Relaxed structures: Ga4As3Sb

The amount of Si in Ga4As3Sb was varied, by putting it in place of one Ga atom (site 1 of 4) in cells of 32 and 8 atoms. In each cell the atoms and the lattice relaxed.

Ga4As3Sb (R3m), relaxed in PBE (VASP):
{"group": "R3m", "cell": {"a": 4.154, "c": 40.666}, "sites": [["As", "3a", 0, 0, 0.0625], ["As", "3a", 0, 0, 0.315], ["As", "3a", 0, 0, 0.8101], ["Ga", "3a", 0, 0, 0.0011], ["Ga", "3a", 0, 0, 0.254], ["Ga", "3a", 0, 0, 0.4963], ["Ga", "3a", 0, 0, 0.7487], ["Sb", "3a", 0, 0, 0.5623]]}

Ga4As3Sb (R3m), relaxed in LAK (VASP):
{"group": "R3m", "cell": {"a": 4.168, "c": 40.855}, "sites": [["As", "3a", 0, 0, 0.0624], ["As", "3a", 0, 0, 0.3149], ["As", "3a", 0, 0, 0.81], ["Ga", "3a", 0, 0, 0.0012], ["Ga", "3a", 0, 0, 0.2539], ["Ga", "3a", 0, 0, 0.4964], ["Ga", "3a", 0, 0, 0.7487], ["Sb", "3a", 0, 0, 0.5624]]}

Si substituting for Ga (site 1 of 4) in Ga4As3Sb (R3m), 6.25% Si, relaxed in PBE (VASP):
{"group": "R3m", "cell": {"a": 8.339, "c": 40.507}, "sites": [["As", "3a", 0, 0, 0.1854], ["As", "3a", 0, 0, 0.4389], ["As", "3a", 0, 0, 0.6895], ["As", "9b", 0.0005, 0.5003, 0.4371], ["As", "9b", 0.0064, 0.5032, 0.1845], ["As", "9b", 0.1671, 0.3341, 0.0232], ["Ga", "3a", 0, 0, 0.0037], ["Ga", "3a", 0, 0, 0.2467], ["Ga", "3a", 0, 0, 0.751], ["Ga", "9b", 0.0003, 0.5001, 0.0044], ["Ga", "9b", 0.0024, 0.5012, 0.7515], ["Ga", "9b", 0.0039, 0.502, 0.2464], ["Ga", "9b", 0.1691, 0.3381, 0.8315], ["Sb", "3a", 0, 0, 0.9363], ["Sb", "9b", 0.0006, 0.5003, 0.938], ["Si", "3a", 0, 0, 0.4987]]}

Si substituting for Ga (site 1 of 4) in Ga4As3Sb (R3m), 25% Si, relaxed in PBE (VASP):
8
Lattice="-4.2112 0 0 2.1056 -3.647 0 2.1056 1.2157 13.1151" pbc="T T T"
Si 0 0 0.01
As 0 -2.431 0.575
Ga 0 -2.431 3.078
Sb -2.106 -1.216 4.04
Ga 2.106 -1.216 6.735
As 0 0 7.486
Ga 0 0 9.981
As 0 -2.431 10.72

Si substituting for Ga (site 1 of 4) in Ga4As3Sb (R3m), 25% Si, relaxed in LAK (VASP):
8
Lattice="-4.2205 0 0 2.1102 -3.6551 0 2.1102 1.2184 13.2009" pbc="T T T"
Si 0 0 0.001
As 0 -2.437 0.575
Ga 0 -2.437 3.084
Sb -2.11 -1.218 4.067
Ga 2.11 -1.218 6.784
As 0 0 7.545
Ga 0 0 10.043
As 0 -2.437 10.803
